HfPtPb (F-43m)

The starting structure is a calculated one from the Alexandria database (agm001015169).

How was it computed?
Structure relaxed by r2SCAN in our DFT code. Also run on that structure: the hybrid HSE06 (our DFT code) and r2SCAN+SOC (our DFT code). Relaxed separately: PBEsol (our DFT code).

Computing times, on virtual CPUs of a shared AMD EPYC server
Method | k-points | One run
r2SCAN (our DFT code) | 8×8×8 | 20 s on 1 CPU
r2SCAN (VASP) | 8×8×8 | not given
PBEsol (our DFT code) | 8×8×8 | 15 s on 1 CPU
r2SCAN+SOC (our DFT code) | 8×8×8 | 32 s on 1 CPU
TASK (VASP) | 8×8×8 | not given
HISS (our DFT code) | 4×4×4 | 28 s on 1 CPU
HSE06 (our DFT code) | 4×4×4 | 28 s on 1 CPU
HSE06 (VASP) | 4×4×4 | not given
One run is the wall time to compute the 3-atom cell from scratch, at fixed geometry with those k-points, plus any analysis of its bands, orbitals and charges, which differs between methods. Semilocal runs correct the energies, forces and stresses of HISS (our DFT code), HSE06 (our DFT code) and HSE06 (VASP) for a coarse k-mesh, and a single run's time leaves them out.

The HSE06 k-mesh is coarse, which can put its gap about 0.1 eV off.

Where are the atoms?
The crystal is cubic, F-43m (No. 216), with a = 6.435 Å. Its sites are Hf 4a (0, 0, 0); Pt 4c (1/4, 1/4, 1/4); Pb 4b (0, 0, 1/2).

What does the calculation predict?
Property | Method and value
Band gap (eV) | r2SCAN gives 0.87, HSE06 gives 1.02, PBEsol gives 0.75, r2SCAN+SOC gives 0.77
Formation energy (eV/atom) | r2SCAN gives −0.796, PBEsol gives −0.670
Volume per atom (Å³) | r2SCAN gives 22.20, PBEsol gives 21.85
Bulk modulus (GPa) | PBEsol gives 140
Harmonic-mean electron mass (m_e) | r2SCAN gives 0.721, HSE06 gives 0.614, PBEsol gives 0.707, r2SCAN+SOC gives 1.415
Harmonic-mean hole mass (m_e) | r2SCAN gives 0.25, HSE06 gives 0.26, PBEsol gives 0.26, r2SCAN+SOC gives 0.24
Shear modulus (GPa) | PBEsol gives 58
Debye temperature from elasticity (K) | PBEsol gives 238
Highest TO phonon at Γ (cm⁻¹) | PBEsol gives 154

In r2SCAN the gap is indirect; the valence edge is mainly Hf d; the conduction edge is mainly Hf d and Pt d. TASK in the program VASP disagrees on the harmonic-mean electron mass, giving 0.115 m_e.

What is known of its stability?
At 0 K, PBEsol finds no imaginary vibration at the zone centre.